Computed properties of Nb8Ni3Ru (C2/m)

Nb8Ni3Ru was modelled from Nb2Ru (I4/mmm) by replacing 75% of the Ru by Ni in an ordered pattern.

Method
The DFT code relaxed the cell in r2SCAN, with the DFT code's soft PAW datasets, plane waves to 500 eV, Gaussian smearing of 0.1 eV. A copy was also relaxed with the hybrid HSE06 and PBEsol.

Computing times, on virtual CPUs of a shared AMD EPYC server
Method | k-points | One run
r2SCAN | 9×7×7 | 1.7 min on 2 CPUs
PBEsol | 9×7×7 | 2.2 min on 1 CPU
r2SCAN+rVV10 | 9×7×7 | 67 s on 2 CPUs
HSE06 | 9×7×7 | 92 s on 16 CPUs
One run is the wall time to compute the 12-atom cell from scratch, at fixed geometry with those k-points, plus any analysis of its bands, orbitals and charges, which differs between methods.

The cell's proportions changed by 63% as it relaxed. The properties listed below are for a state with no moment on Ni. HSE06 tends to make a metal's bands too wide and its moments too large, so a GGA is often nearer to measurement. The density of states is a broadened average over interpolated bands, and can be 20% or more from the value at the Fermi level itself. The k-mesh alone changes the proportions of a cell here by 12.4%, so axial ratios and single lattice constants are uncertain by about that much.

Structure
The crystal is monoclinic, C2/m (No. 12), with a = 8.534 Å, b = 7.186 Å, c = 6.528 Å, β = 109.2°. Its sites are Nb 8j (0.077, 0.251, 0.308), 4i (0.325, 0, 0.307), 4i (0.170, 0, 0.689); Ni 2a (0, 0, 0), 4e (1/4, 1/4, 0); Ru 2b (0, 1/2, 0).

Properties
Property | r2SCAN | HSE06 | PBEsol
Formation energy (eV/atom) | −0.086 | −0.077 | −0.092
Volume per atom (Å³) | 15.75 | 15.58 | 15.41
Bulk modulus (GPa) | n/a | n/a | 203
Density of states within 0.4 eV of E_F (states/eV per atom) | 0.96 | 0.75 | 0.98
Shear modulus (GPa) | n/a | n/a | 54
Debye temperature from elasticity (K) | n/a | n/a | 328

It has no band gap in r2SCAN, and the states at the Fermi level are mainly Nb d and Ni d. It has none in HSE06 either. The machine-learned potential SevenNet-0 has no result, as it relaxes the crystal to another structure.

Stability
At 0 K, r2SCAN finds no imaginary vibration at the zone centre.